Relaxed structures: Zr8In4Al3Ga

In Zr8In4Al3Ga, every Al atom was replaced by Zn, Cd or Sn. Each began in the structure of Zr8In4Al3Ga, and the atoms and the lattice relaxed within its symmetry.

Zr8In4Zn3Ga (I4/mmm), relaxed in PBEsol (VASP):
{"group": "I4/mmm", "cell": {"a": 6.076, "c": 16.921}, "sites": [["Ga", "2b", 0, 0, 0.5], ["In", "4d", 0, 0.5, 0.25], ["In", "4e", 0, 0, 0.2499], ["Zn", "2a", 0, 0, 0], ["Zn", "4c", 0, 0.5, 0], ["Zr", "16m", 0.25, 0.25, 0.3871]]}

Zr8In4Cd3Ga (I4/mmm), relaxed in PBEsol (VASP):
{"group": "I4/mmm", "cell": {"a": 6.206, "c": 17.141}, "sites": [["Cd", "2a", 0, 0, 0], ["Cd", "4c", 0, 0.5, 0], ["Ga", "2b", 0, 0, 0.5], ["In", "4d", 0, 0.5, 0.25], ["In", "4e", 0, 0, 0.2484], ["Zr", "16m", 0.2469, 0.2469, 0.3776]]}

Zr8In4GaSn3 (I4/mmm), relaxed in PBEsol (VASP):
{"group": "I4/mmm", "cell": {"a": 6.263, "c": 17.149}, "sites": [["Ga", "2b", 0, 0, 0.5], ["In", "4d", 0, 0.5, 0.25], ["In", "4e", 0, 0, 0.2487], ["Sn", "2a", 0, 0, 0], ["Sn", "4c", 0, 0.5, 0], ["Zr", "16m", 0.2473, 0.2473, 0.3784]]}

Zr8In4GaSn3 (I4/mmm), held on the lattice of Zr8In4Al3Ga, relaxed in r2SCAN (VASP):
{"group": "I4/mmm", "cell": {"a": 6.147, "c": 17.368}, "sites": [["Ga", "2b", 0, 0, 0.5], ["In", "4d", 0, 0.5, 0.25], ["In", "4e", 0, 0, 0.2489], ["Sn", "2a", 0, 0, 0], ["Sn", "4c", 0, 0.5, 0], ["Zr", "16m", 0.2475, 0.2475, 0.3782]]}

Zr8In4GaSn3 (I4/mmm), held on the lattice of Zr8In4Al3Ga, relaxed in PBEsol (VASP):
{"group": "I4/mmm", "cell": {"a": 6.096, "c": 17.185}, "sites": [["Ga", "2b", 0, 0, 0.5], ["In", "4d", 0, 0.5, 0.25], ["In", "4e", 0, 0, 0.2488], ["Sn", "2a", 0, 0, 0], ["Sn", "4c", 0, 0.5, 0], ["Zr", "16m", 0.2474, 0.2474, 0.3779]]}
